Relaxed structures: Cu4Zn8Sn

One point defect at a time was put into Cu4Zn8Sn: Sn-on-Cu antisite; Zn vacancy (14-fold site); Cu-on-Zn antisite (10-fold site). The perfect cell has 26 atoms. Its lattice was held, and the atoms relaxed.

Cu4Zn8Sn (C2/m), relaxed in r2SCAN:
{"group": "C2/m", "cell": {"a": 9.987, "b": 8.646, "c": 4.998, "beta": 120.03}, "sites": [["Cu", "4e", 0.25, 0.25, 0], ["Cu", "4f", 0.25, 0.25, 0.5], ["Sn", "2a", 0, 0, 0], ["Zn", "4g", 0, 0.3475, 0], ["Zn", "4h", 0, 0.2251, 0.5], ["Zn", "4i", 0.1526, 0.5, 0.6527], ["Zn", "4i", 0.2249, 0, 0.7254]]}

Cu4Zn8Sn (C2/m), relaxed in PBEsol:
{"group": "C2/m", "cell": {"a": 9.941, "b": 8.604, "c": 4.979, "beta": 120.06}, "sites": [["Cu", "4e", 0.25, 0.25, 0], ["Cu", "4f", 0.25, 0.25, 0.5], ["Sn", "2a", 0, 0, 0], ["Zn", "4g", 0, 0.3472, 0], ["Zn", "4h", 0, 0.224, 0.5], ["Zn", "4i", 0.1528, 0.5, 0.653], ["Zn", "4i", 0.2237, 0, 0.7232]]}

Cu4Zn8Sn (C2/m), relaxed in r2SCAN+D3(BJ):
{"group": "C2/m", "cell": {"a": 9.906, "b": 8.572, "c": 4.964, "beta": 120.07}, "sites": [["Cu", "4e", 0.25, 0.25, 0], ["Cu", "4f", 0.25, 0.25, 0.5], ["Sn", "2a", 0, 0, 0], ["Zn", "4g", 0, 0.3479, 0], ["Zn", "4h", 0, 0.2242, 0.5], ["Zn", "4i", 0.1522, 0.5, 0.6524], ["Zn", "4i", 0.224, 0, 0.7244]]}

A neutral Sn-on-Cu antisite in Cu4Zn8Sn (C2/m), 26-atom cell, relaxed in r2SCAN:
26
Lattice="-4.3232 -4.3232 -2.4992 4.3232 -4.3232 -2.4992 -4.3232 -4.3232 7.4975" pbc="T T T"
Zn -1.902 -8.645 -2.47
Zn -0.11 -6.718 -2.376
Zn 1.242 -4.251 -2.293
Cu 2.116 -6.511 -1.17
Cu -2.221 -6.432 -1.237
Sn -2.162 -2.162 -1.25
Cu 2.162 -2.162 -1.25
Zn -3.02 -8.643 -0.022
Zn -4.344 -6.263 0.032
Zn -0.011 -5.617 0.02
Sn 0 0 0
Zn -2.393 -4.401 0.118
Zn 0.082 -3.06 0.141
Cu -2.162 -6.485 1.25
Zn -4.405 -9.91 2.358
Zn -1.931 -8.568 2.381
Zn -4.312 -7.353 2.479
Zn 0.021 -6.707 2.467
Sn -4.323 -4.323 2.499
Zn -1.303 -4.326 2.521
Cu -6.439 -6.458 3.669
Cu -2.102 -6.538 3.736
Cu -2.162 -2.162 3.749
Zn -5.565 -8.718 4.792
Zn -4.213 -6.252 4.875
Zn -2.422 -4.325 4.969

A neutral Sn-on-Cu antisite in Cu4Zn8Sn (C2/m), 26-atom cell, relaxed in PBEsol:
26
Lattice="-4.302 -4.302 -2.4895 4.302 -4.302 -2.4895 -4.302 -4.302 7.4686" pbc="T T T"
Zn -1.895 -8.609 -2.469
Zn -0.107 -6.712 -2.371
Zn 1.241 -4.222 -2.312
Cu 2.103 -6.483 -1.169
Cu -2.209 -6.41 -1.233
Sn -2.151 -2.151 -1.245
Cu 2.151 -2.151 -1.245
Zn -3.003 -8.6 -0.019
Zn -4.325 -6.231 0.028
Zn -0.018 -5.594 0.011
Sn 0 0 0
Zn -2.402 -4.381 0.112
Zn 0.08 -3.047 0.128
Cu -2.151 -6.453 1.245
Zn -4.382 -9.859 2.362
Zn -1.9 -8.525 2.378
Zn -4.284 -7.312 2.479
Zn 0.023 -6.675 2.462
Sn -4.302 -4.302 2.49
Zn -1.299 -4.306 2.509
Cu -2.093 -6.496 3.722
Cu -6.405 -6.423 3.658
Cu -2.151 -2.151 3.734
Zn -5.543 -8.684 4.802
Zn -4.195 -6.194 4.861
Zn -2.407 -4.297 4.959

A neutral Sn-on-Cu antisite in Cu4Zn8Sn (C2/m), 26-atom cell, relaxed in r2SCAN+D3(BJ):
26
Lattice="-4.2861 -4.2861 -2.4819 4.2861 -4.2861 -2.4819 -4.2861 -4.2861 7.4457" pbc="T T T"
Zn -1.885 -8.571 -2.454
Zn -0.106 -6.673 -2.362
Zn 1.233 -4.215 -2.288
Cu 2.099 -6.455 -1.164
Cu -2.201 -6.376 -1.229
Sn -2.143 -2.143 -1.241
Cu 2.143 -2.143 -1.241
Zn -2.995 -8.568 -0.021
Zn -4.308 -6.203 0.031
Zn -0.015 -5.567 0.018
Sn 0 0 0
Zn -2.389 -4.36 0.116
Zn 0.076 -3.034 0.137
Cu -2.143 -6.429 1.241
Zn -4.362 -9.825 2.345
Zn -1.897 -8.498 2.366
Zn -4.272 -7.291 2.464
Zn 0.022 -6.655 2.451
Sn -4.286 -4.286 2.482
Zn -1.291 -4.291 2.503
Cu -6.385 -6.403 3.646
Cu -2.085 -6.483 3.711
Cu -2.143 -2.143 3.723
Zn -5.519 -8.643 4.77
Zn -4.18 -6.185 4.844
Zn -2.401 -4.287 4.935

A neutral Zn vacancy (14-fold site) in Cu4Zn8Sn (C2/m), 26-atom cell, relaxed in r2SCAN:
25
Lattice="-4.3232 -4.3232 -2.4992 4.3232 -4.3232 -2.4992 -4.3232 -4.3232 7.4975" pbc="T T T"
Zn -1.979 -8.627 -2.477
Zn -0.08 -6.51 -2.502
Sn -3.721 -4.323 -2.499
Zn 1.792 -4.323 -2.499
Cu -2.203 -6.483 -1.238
Cu 2.067 -6.49 -1.228
Cu 2.073 -2.141 -1.232
Zn -3.051 -8.646 0
Zn -4.374 -6.231 -0.007
Zn -0.045 -5.632 0.028
Zn -2.324 -4.317 -0.014
Zn -0.076 -2.939 0.016
Cu -2.203 -10.81 1.238
Cu -2.211 -6.492 1.247
Cu 2.112 -6.478 1.252
Zn -4.399 -10.031 2.483
Zn -1.979 -8.666 2.477
Zn -4.369 -7.338 2.471
Zn -0.05 -6.738 2.506
Sn -4.302 -4.323 2.499
Zn -1.351 -4.323 2.499
Cu -2.25 -10.829 3.731
Cu -2.256 -6.479 3.728
Zn -4.404 -6.46 5.001
Zn -2.324 -4.33 5.012

A neutral Zn vacancy (14-fold site) in Cu4Zn8Sn (C2/m), 26-atom cell, relaxed in PBEsol:
25
Lattice="-4.302 -4.302 -2.4895 4.302 -4.302 -2.4895 -4.302 -4.302 7.4686" pbc="T T T"
Zn -1.917 -8.603 -2.501
Zn -0.06 -6.594 -2.5
Sn -3.892 -4.302 -2.49
Zn 1.483 -4.302 -2.49
Cu -2.179 -6.477 -1.242
Cu 2.092 -6.466 -1.242
Cu 2.091 -2.148 -1.236
Zn -3.015 -8.604 0
Zn -4.326 -6.218 -0.009
Zn -0.028 -5.615 -0.009
Zn -2.32 -4.308 -0.045
Zn -0.048 -2.965 -0.01
Cu -2.179 -10.731 1.242
Cu -2.178 -6.458 1.245
Cu 2.124 -6.448 1.244
Zn -4.35 -9.941 2.5
Zn -1.917 -8.605 2.501
Zn -4.33 -7.291 2.499
Zn -0.024 -6.688 2.499
Sn -4.289 -4.302 2.49
Zn -1.337 -4.302 2.49
Cu -2.211 -10.758 3.726
Cu -2.211 -6.441 3.731
Zn -4.362 -6.312 4.99
Zn -2.32 -4.296 5.024

A neutral Zn vacancy (14-fold site) in Cu4Zn8Sn (C2/m), 26-atom cell, relaxed in r2SCAN+D3(BJ):
25
Lattice="-4.2861 -4.2861 -2.4819 4.2861 -4.2861 -2.4819 -4.2861 -4.2861 7.4457" pbc="T T T"
Zn -1.922 -8.564 -2.49
Zn -0.066 -6.546 -2.492
Sn -3.818 -4.286 -2.482
Zn 1.498 -4.286 -2.482
Cu -2.172 -6.439 -1.24
Cu 2.075 -6.439 -1.234
Cu 2.076 -2.131 -1.229
Zn -3.01 -8.572 0
Zn -4.315 -6.184 -0.01
Zn -0.029 -5.585 0.002
Zn -2.307 -4.288 -0.037
Zn -0.053 -2.95 -0.001
Cu -2.172 -10.706 1.24
Cu -2.172 -6.436 1.24
Cu 2.114 -6.422 1.242
Zn -4.339 -9.909 2.483
Zn -1.922 -8.581 2.49
Zn -4.315 -7.274 2.48
Zn -0.029 -6.674 2.492
Sn -4.264 -4.286 2.482
Zn -1.324 -4.286 2.482
Cu -2.21 -10.727 3.711
Cu -2.211 -6.42 3.716
Zn -4.352 -6.313 4.974
Zn -2.307 -4.284 5.001

A neutral Cu-on-Zn antisite (10-fold site) in Cu4Zn8Sn (C2/m), 26-atom cell, relaxed in r2SCAN:
26
Lattice="-4.3232 -4.3232 -2.4992 4.3232 -4.3232 -2.4992 -4.3232 -4.3232 7.4975" pbc="T T T"
Zn -1.975 -8.646 -2.499
Zn -0.005 -6.71 -2.497
Zn -1.337 -4.319 -2.486
Cu -2.17 -6.491 -1.25
Cu 2.153 -6.478 -1.25
Cu -2.156 -2.17 -1.247
Zn -4.329 -6.26 -0.002
Zn -0.003 -5.651 0.007
Zn -2.398 -4.323 0
Zn -0.003 -2.996 -0.007
Zn -3.009 -8.658 0.091
Sn -0.066 -8.662 0.055
Cu -2.156 -6.477 1.247
Cu -6.475 -6.477 1.256
Zn -4.255 -9.954 2.487
Cu -1.938 -8.646 2.499
Zn -4.255 -7.338 2.511
Zn -0.005 -6.775 2.495
Zn -1.337 -4.327 2.486
Cu -6.46 -6.496 3.742
Cu -2.137 -6.474 3.756
Zn -3.009 -8.634 4.907
Sn -0.066 -8.631 4.943
Zn -4.328 -6.194 5.002
Zn -2.331 -4.323 4.998
Cu -2.152 -6.492 6.242

A neutral Cu-on-Zn antisite (10-fold site) in Cu4Zn8Sn (C2/m), 26-atom cell, relaxed in PBEsol:
26
Lattice="-4.302 -4.302 -2.4895 4.302 -4.302 -2.4895 -4.302 -4.302 7.4686" pbc="T T T"
Zn -1.953 -8.604 -2.49
Zn -0.007 -6.686 -2.488
Zn -1.326 -4.298 -2.475
Cu -2.161 -6.458 -1.245
Cu 2.141 -6.448 -1.245
Cu -2.147 -2.158 -1.243
Sn -0.05 -8.615 0.044
Zn -4.309 -6.22 -0.001
Zn -0.004 -5.622 0.008
Zn -2.4 -4.302 0
Zn -0.004 -2.982 -0.008
Zn -2.988 -8.617 0.083
Cu -2.147 -6.446 1.243
Cu -6.448 -6.448 1.25
Zn -4.239 -9.908 2.477
Cu -1.927 -8.604 2.49
Zn -4.239 -7.3 2.502
Zn -0.008 -6.759 2.486
Zn -1.326 -4.306 2.475
Cu -6.432 -6.465 3.729
Cu -2.13 -6.441 3.74
Zn -2.988 -8.591 4.896
Sn -0.05 -8.593 4.935
Zn -4.31 -6.147 4.982
Zn -2.326 -4.302 4.979
Cu -2.146 -6.458 6.218

A neutral Cu-on-Zn antisite (10-fold site) in Cu4Zn8Sn (C2/m), 26-atom cell, relaxed in r2SCAN+D3(BJ):
26
Lattice="-4.2861 -4.2861 -2.4819 4.2861 -4.2861 -2.4819 -4.2861 -4.2861 7.4457" pbc="T T T"
Zn -1.948 -8.572 -2.482
Zn -0.006 -6.661 -2.48
Zn -1.319 -4.283 -2.469
Cu -2.152 -6.435 -1.241
Cu 2.134 -6.423 -1.241
Cu -2.138 -2.151 -1.239
Zn -4.292 -6.198 -0.002
Zn -0.004 -5.597 0.006
Zn -2.386 -4.286 0
Zn -0.004 -2.975 -0.006
Zn -2.986 -8.583 0.084
Sn -0.058 -8.586 0.054
Cu -6.421 -6.422 1.247
Cu -2.138 -6.421 1.239
Zn -4.223 -9.867 2.471
Cu -1.913 -8.572 2.482
Zn -4.223 -7.278 2.492
Zn -0.005 -6.72 2.478
Zn -1.319 -4.289 2.469
Cu -6.406 -6.44 3.717
Cu -2.12 -6.418 3.729
Zn -2.986 -8.561 4.88
Sn -0.058 -8.559 4.91
Zn -4.291 -6.139 4.967
Zn -2.32 -4.286 4.964
Cu -2.135 -6.436 6.199
